Crystal record: TaVB4 (Immm)

This crystal was modelled from TaB2 (P6/mmm) by replacing 50% of the Ta by V in an ordered pattern.

Method
PBE: plane-wave DFT (VASP), gave the structure
PET-OMAD-S: machine-learned potential, relaxed for itself

Computing times, on virtual CPUs of a shared server
Method | k-points | One run
PBE (VASP) | 13×13×13 | 2.4 min on 1 CPU
rSCAN (VASP) | 13×13×13 | 3 min on 4 CPUs
PET-OMAD-S | n/a | under 1 s on 1 CPU
One run is the wall time to compute the 6-atom cell from scratch, at fixed geometry with those k-points, plus any analysis of its bands, orbitals and charges, which differs between methods.

The plasma energy is the unscreened one, from the bands' slopes on the Fermi surface, which was sampled on a fine grid of its own, and not on the k-mesh. It is not the plasmon's energy, which is shifted by transitions between bands. Among metals that have been measured, Drude fits to optical data mostly come within 10% of such values for simple and noble metals. They are up to about 40% lower for transition metals and their compounds, and lower still for strongly correlated ones. The mean over directions is a root mean square. Spin-orbit coupling can matter with Ta: in tests on metals with 5d elements, it lowered the plasma energy by 5% typically and 17% at most. The product ρλ of resistivity and mean free path follows from the Fermi surface alone, which was sampled on a fine grid of its own, and not on the k-mesh. It assumes one mean free path λ for all electrons, and gives neither ρ nor λ by itself. The smaller it is, the less resistivity a thin film's or wire's surfaces add. As a guide to real films it is rough: among metals that have been measured, fits to resistivity against thickness match it for some, and are larger for most, at times tenfold. The mean over directions is a harmonic one. Spin-orbit coupling can matter with Ta: in tests on W and Pt, it raised ρλ by 10 to 25%.

Properties
Property | Method and value
Formation energy (eV/atom) | PBE gives −0.684, PET-OMAD-S gives −0.739
Volume per atom (Å³) | PBE gives 8.63, PET-OMAD-S gives 8.42
Drude plasma energy (mean over directions), in eV | PBE gives 5.93
Resistivity times mean free path, ρλ (mean over directions), in 10⁻¹⁶ Ω m² | PBE gives 7.70

It has no band gap in PBE, and the states at the Fermi level are mainly V d.

Experiment
The measured lattice constant a is 3.04 Å (Holleck, 1967; on samples of about this composition whose sites are disordered), while PBE gives 3.054 Å for the parent's cell size. The measured lattice constant c is 3.16 Å (Holleck, 1967; on samples of about this composition whose sites are disordered), while PBE gives 3.207 Å for the parent's cell size.

Stability
At 0 K, PBE finds no imaginary vibration at the zone centre. Its PBE energy of mixing from TaB2 and VB2 in the P6/mmm structure is +9 meV/atom.

Structure
The crystal is orthorhombic (Immm). Its primitive cell in JSON:
{"lattice_angstrom": [[3.0538, 0.0, 0.0], [-1.5269, 2.6432, 3.2066], [-1.5269, -2.6432, 3.2066]], "species": ["B", "B", "B", "B", "V", "Ta"], "fractional": [[0.7471, 0.4135, 0.0807], [0.2529, 0.9193, 0.5865], [0.2529, 0.5865, 0.9193], [0.7471, 0.0807, 0.4135], [0.0, 0.0, 0.0], [0.5, 0.5, 0.5]]}